Relaxed structures: MoCoNi2Si5

In MoCoNi2Si5, one Mo atom in 5 was replaced by Ti or Re. All runs used one cell of 45 atoms, in which the atoms and the lattice relaxed.

MoCoNi2Si5 (I-4m2), relaxed in HSE06:
{"group": "I-4m2", "cell": {"a": 3.739, "c": 16.972}, "sites": [["Co", "2b", 0, 0, 0.5], ["Mo", "2c", 0, 0.5, 0.25], ["Ni", "4e", 0, 0, 0.1582], ["Si", "2d", 0, 0.5, 0.75], ["Si", "4f", 0, 0.5, 0.0826], ["Si", "4f", 0, 0.5, 0.5731]]}

Ti substituting for Mo in MoCoNi2Si5 (I-4m2), 1 in 5, relaxed in r2SCAN:
{"group": "I-4", "cell": {"a": 8.439, "c": 16.81}, "sites": [["Co", "2a", 0, 0, 0], ["Co", "8g", 0.1007, 0.2995, 0.5004], ["Mo", "8g", 0.0993, 0.799, 0.7502], ["Ni", "4e", 0, 0, 0.3403], ["Ni", "8g", 0.1002, 0.3006, 0.1613], ["Ni", "8g", 0.1019, 0.3011, 0.8411], ["Si", "2d", 0, 0.5, 0.75], ["Si", "4f", 0, 0.5, 0.0821], ["Si", "4f", 0, 0.5, 0.5739], ["Si", "8g", 0.0989, 0.7998, 0.9176], ["Si", "8g", 0.0993, 0.7989, 0.0749], ["Si", "8g", 0.0993, 0.7985, 0.4249], ["Si", "8g", 0.0995, 0.8007, 0.5816], ["Si", "8g", 0.1006, 0.8029, 0.2498], ["Ti", "2c", 0, 0.5, 0.25]]}

Ti substituting for Mo in MoCoNi2Si5 (I-4m2), 1 in 5, relaxed in PBEsol:
{"group": "I-4", "cell": {"a": 8.429, "c": 16.761}, "sites": [["Co", "2a", 0, 0, 0], ["Co", "8g", 0.101, 0.2994, 0.5006], ["Mo", "8g", 0.0995, 0.7991, 0.7502], ["Ni", "4e", 0, 0, 0.3402], ["Ni", "8g", 0.0998, 0.3011, 0.1615], ["Ni", "8g", 0.1016, 0.301, 0.8408], ["Si", "2d", 0, 0.5, 0.75], ["Si", "4f", 0, 0.5, 0.0822], ["Si", "4f", 0, 0.5, 0.5742], ["Si", "8g", 0.0991, 0.7983, 0.4247], ["Si", "8g", 0.0991, 0.8, 0.917], ["Si", "8g", 0.0994, 0.7989, 0.075], ["Si", "8g", 0.0995, 0.8006, 0.5821], ["Si", "8g", 0.1007, 0.8031, 0.2499], ["Ti", "2c", 0, 0.5, 0.25]]}

Ti substituting for Mo in MoCoNi2Si5 (I-4m2), 1 in 5, relaxed in HSE06:
{"group": "I-4", "cell": {"a": 8.392, "c": 16.84}, "sites": [["Co", "2a", 0, 0, 0], ["Co", "8g", 0.1007, 0.2994, 0.5004], ["Mo", "8g", 0.0989, 0.7981, 0.7502], ["Ni", "4e", 0, 0, 0.3407], ["Ni", "8g", 0.1006, 0.3013, 0.1611], ["Ni", "8g", 0.1029, 0.3014, 0.8421], ["Si", "2d", 0, 0.5, 0.75], ["Si", "4f", 0, 0.5, 0.0826], ["Si", "4f", 0, 0.5, 0.5727], ["Si", "8g", 0.0985, 0.7996, 0.9167], ["Si", "8g", 0.0991, 0.7988, 0.074], ["Si", "8g", 0.0992, 0.801, 0.5821], ["Si", "8g", 0.0994, 0.7983, 0.4257], ["Si", "8g", 0.1008, 0.8038, 0.2495], ["Ti", "2c", 0, 0.5, 0.25]]}

Re substituting for Mo in MoCoNi2Si5 (I-4m2), 1 in 5, relaxed in r2SCAN:
{"group": "I-4", "cell": {"a": 8.406, "c": 16.899}, "sites": [["Co", "2a", 0, 0, 0], ["Co", "8g", 0.0997, 0.3003, 0.4996], ["Mo", "8g", 0.0996, 0.8012, 0.7499], ["Ni", "4e", 0, 0, 0.3409], ["Ni", "8g", 0.1, 0.2998, 0.8403], ["Ni", "8g", 0.1008, 0.2986, 0.1579], ["Re", "2c", 0, 0.5, 0.25], ["Si", "2d", 0, 0.5, 0.75], ["Si", "4f", 0, 0.5, 0.0831], ["Si", "4f", 0, 0.5, 0.5743], ["Si", "8g", 0.099, 0.7951, 0.2498], ["Si", "8g", 0.0995, 0.7997, 0.9184], ["Si", "8g", 0.1, 0.7997, 0.5819], ["Si", "8g", 0.1002, 0.8005, 0.0742], ["Si", "8g", 0.1005, 0.8007, 0.426]]}

Re substituting for Mo in MoCoNi2Si5 (I-4m2), 1 in 5, relaxed in PBEsol:
{"group": "I-4", "cell": {"a": 8.399, "c": 16.846}, "sites": [["Co", "2a", 0, 0, 0], ["Co", "8g", 0.0997, 0.3004, 0.4996], ["Mo", "8g", 0.0995, 0.8009, 0.7499], ["Ni", "4e", 0, 0, 0.3406], ["Ni", "8g", 0.1001, 0.2998, 0.8401], ["Ni", "8g", 0.1008, 0.2986, 0.1582], ["Re", "2c", 0, 0.5, 0.25], ["Si", "2d", 0, 0.5, 0.75], ["Si", "4f", 0, 0.5, 0.0835], ["Si", "4f", 0, 0.5, 0.5745], ["Si", "8g", 0.099, 0.7954, 0.2499], ["Si", "8g", 0.0995, 0.7997, 0.9179], ["Si", "8g", 0.1, 0.7998, 0.5824], ["Si", "8g", 0.1001, 0.8005, 0.0744], ["Si", "8g", 0.1005, 0.8007, 0.4258]]}

Re substituting for Mo in MoCoNi2Si5 (I-4m2), 1 in 5, relaxed in HSE06:
{"group": "I-4", "cell": {"a": 8.354, "c": 16.958}, "sites": [["Co", "2a", 0, 0, 0], ["Co", "8g", 0.0995, 0.3003, 0.4995], ["Mo", "8g", 0.1002, 0.8021, 0.75], ["Ni", "4e", 0, 0, 0.3416], ["Ni", "8g", 0.1, 0.3001, 0.8408], ["Ni", "8g", 0.1017, 0.2977, 0.1565], ["Re", "2c", 0, 0.5, 0.25], ["Si", "2d", 0, 0.5, 0.75], ["Si", "4f", 0, 0.5, 0.0842], ["Si", "4f", 0, 0.5, 0.5733], ["Si", "8g", 0.0988, 0.7993, 0.9179], ["Si", "8g", 0.0989, 0.7946, 0.2495], ["Si", "8g", 0.1002, 0.8005, 0.0732], ["Si", "8g", 0.1003, 0.7997, 0.5827], ["Si", "8g", 0.1007, 0.801, 0.4271]]}
